Relaxed structures: CoPt2

In CoPt2, one Pt atom in 18 was replaced by Ni or Pd. All runs used one cell of 27 atoms, in which the atoms and the lattice relaxed.

CoPt2 (I4/mmm), spin-polarized, relaxed in PBEsol:
{"group": "I4/mmm", "cell": {"a": 2.7, "c": 11.251}, "sites": [["Co", "2a", 0, 0, 0], ["Pt", "4e", 0, 0, 0.3431]]}

Ni substituting for Pt in CoPt2 (I4/mmm), 1 in 18, spin-polarized, relaxed in r2SCAN:
{"group": "I4mm", "cell": {"a": 8.121, "c": 11.35}, "sites": [["Co", "2a", 0, 0, 0.3326], ["Co", "8c", 0.1591, 0.1591, 0.8347], ["Co", "8d", 0, 0.3391, 0.3337], ["Ni", "2a", 0, 0, 0.9966], ["Pt", "2a", 0, 0, 0.6714], ["Pt", "8c", 0.1664, 0.1664, 0.1765], ["Pt", "8c", 0.1678, 0.1678, 0.4883], ["Pt", "8d", 0, 0.3264, 0.9919], ["Pt", "8d", 0, 0.333, 0.6747]]}

Ni substituting for Pt in CoPt2 (I4/mmm), 1 in 18, spin-polarized, relaxed in PBEsol:
{"group": "I4mm", "cell": {"a": 8.07, "c": 11.213}, "sites": [["Co", "2a", 0, 0, 0.3328], ["Co", "8c", 0.1617, 0.1617, 0.8347], ["Co", "8d", 0, 0.3361, 0.3336], ["Ni", "2a", 0, 0, 0.9935], ["Pt", "2a", 0, 0, 0.6741], ["Pt", "8c", 0.1661, 0.1661, 0.176], ["Pt", "8c", 0.1675, 0.1675, 0.4889], ["Pt", "8d", 0, 0.3278, 0.9909], ["Pt", "8d", 0, 0.3333, 0.6758]]}

Pd substituting for Pt in CoPt2 (I4/mmm), 1 in 18, spin-polarized, relaxed in r2SCAN:
{"group": "I4mm", "cell": {"a": 8.143, "c": 11.411}, "sites": [["Co", "2a", 0, 0, 0.3334], ["Co", "8c", 0.1686, 0.1686, 0.8332], ["Co", "8d", 0, 0.3316, 0.3334], ["Pd", "2a", 0, 0, 0.9905], ["Pt", "2a", 0, 0, 0.6784], ["Pt", "8c", 0.1663, 0.1663, 0.175], ["Pt", "8c", 0.1668, 0.1668, 0.4917], ["Pt", "8d", 0, 0.333, 0.9901], ["Pt", "8d", 0, 0.3336, 0.6761]]}
